Relaxed structures: CrPd6Ga

In CrPd6Ga, one Pd atom in 24 (next to 4 Cr and 8 Pd) was replaced by Co or Pt. All runs used one cell of 32 atoms, in which the atoms and the lattice relaxed.

CrPd6Ga (P4/mmm), spin-polarized, relaxed in PBEsol:
{"group": "P4/mmm", "cell": {"a": 3.852, "c": 7.671}, "sites": [["Cr", "1a", 0, 0, 0], ["Ga", "1b", 0, 0, 0.5], ["Pd", "1c", 0.5, 0.5, 0], ["Pd", "1d", 0.5, 0.5, 0.5], ["Pd", "4i", 0, 0.5, 0.2472]]}

CrPd6Ga (P4/mmm), spin-polarized, relaxed in r2SCAN:
{"group": "P4/mmm", "cell": {"a": 3.9, "c": 7.718}, "sites": [["Cr", "1a", 0, 0, 0], ["Ga", "1b", 0, 0, 0.5], ["Pd", "1c", 0.5, 0.5, 0], ["Pd", "1d", 0.5, 0.5, 0.5], ["Pd", "4i", 0, 0.5, 0.2513]]}

CrPd6Ga (P4/mmm), spin-polarized, relaxed in HSE06 (doubtful: the run may have ended in a false, metastable or unconverged electronic or spin state):
{"group": "P4/mmm", "cell": {"a": 3.934, "c": 7.633}, "sites": [["Cr", "1a", 0, 0, 0], ["Ga", "1b", 0, 0, 0.5], ["Pd", "1c", 0.5, 0.5, 0], ["Pd", "1d", 0.5, 0.5, 0.5], ["Pd", "4i", 0, 0.5, 0.2507]]}

Co substituting for Pd (next to 4 Cr and 8 Pd) in CrPd6Ga (P4/mmm), 1 in 24, spin-polarized, relaxed in PBEsol:
{"group": "I4/mmm", "cell": {"a": 7.687, "c": 15.274}, "sites": [["Co", "2a", 0, 0, 0], ["Cr", "8h", 0.2493, 0.2493, 0], ["Ga", "8f", 0.25, 0.25, 0.25], ["Pd", "2b", 0, 0, 0.5], ["Pd", "4c", 0, 0.5, 0], ["Pd", "4d", 0, 0.5, 0.25], ["Pd", "4e", 0, 0, 0.2487], ["Pd", "16n", 0, 0.2472, 0.12], ["Pd", "16n", 0, 0.2504, 0.3761]]}

Co substituting for Pd (next to 4 Cr and 8 Pd) in CrPd6Ga (P4/mmm), 1 in 24, spin-polarized, relaxed in r2SCAN (doubtful):
{"group": "I4/mmm", "cell": {"a": 7.794, "c": 15.366}, "sites": [["Co", "2b", 0, 0, 0.5], ["Cr", "8h", 0.2474, 0.2474, 0], ["Ga", "8f", 0.25, 0.25, 0.25], ["Pd", "2a", 0, 0, 0], ["Pd", "4c", 0, 0.5, 0], ["Pd", "4d", 0, 0.5, 0.25], ["Pd", "4e", 0, 0, 0.252], ["Pd", "16n", 0, 0.2471, 0.3784], ["Pd", "16n", 0, 0.2499, 0.1264]]}

Co substituting for Pd (next to 4 Cr and 8 Pd) in CrPd6Ga (P4/mmm), 1 in 24, spin-polarized, relaxed in HSE06 (doubtful):
{"group": "I4/mmm", "cell": {"a": 7.895, "c": 15.196}, "sites": [["Co", "2a", 0, 0, 0], ["Cr", "8h", 0.2461, 0.2461, 0.5], ["Ga", "8f", 0.25, 0.25, 0.25], ["Pd", "2b", 0, 0, 0.5], ["Pd", "4c", 0, 0.5, 0], ["Pd", "4d", 0, 0.5, 0.25], ["Pd", "4e", 0, 0, 0.2479], ["Pd", "16n", 0, 0.2478, 0.1234], ["Pd", "16n", 0, 0.25, 0.3722]]}

Pt substituting for Pd (next to 4 Cr and 8 Pd) in CrPd6Ga (P4/mmm), 1 in 24, spin-polarized, relaxed in PBEsol:
{"group": "I4/mmm", "cell": {"a": 7.705, "c": 15.348}, "sites": [["Cr", "8h", 0.2486, 0.2486, 0.5], ["Ga", "8f", 0.25, 0.25, 0.25], ["Pd", "2a", 0, 0, 0], ["Pd", "4c", 0, 0.5, 0], ["Pd", "4d", 0, 0.5, 0.25], ["Pd", "4e", 0, 0, 0.2494], ["Pd", "16n", 0, 0.2499, 0.1234], ["Pd", "16n", 0, 0.2502, 0.3759], ["Pt", "2b", 0, 0, 0.5]]}

Pt substituting for Pd (next to 4 Cr and 8 Pd) in CrPd6Ga (P4/mmm), 1 in 24, spin-polarized, relaxed in r2SCAN:
{"group": "I4/mmm", "cell": {"a": 7.797, "c": 15.451}, "sites": [["Cr", "8h", 0.2483, 0.2483, 0.5], ["Ga", "8f", 0.25, 0.25, 0.25], ["Pd", "2a", 0, 0, 0], ["Pd", "4c", 0, 0.5, 0], ["Pd", "4d", 0, 0.5, 0.25], ["Pd", "4e", 0, 0, 0.2494], ["Pd", "16n", 0, 0.2496, 0.1255], ["Pd", "16n", 0, 0.2498, 0.3738], ["Pt", "2b", 0, 0, 0.5]]}
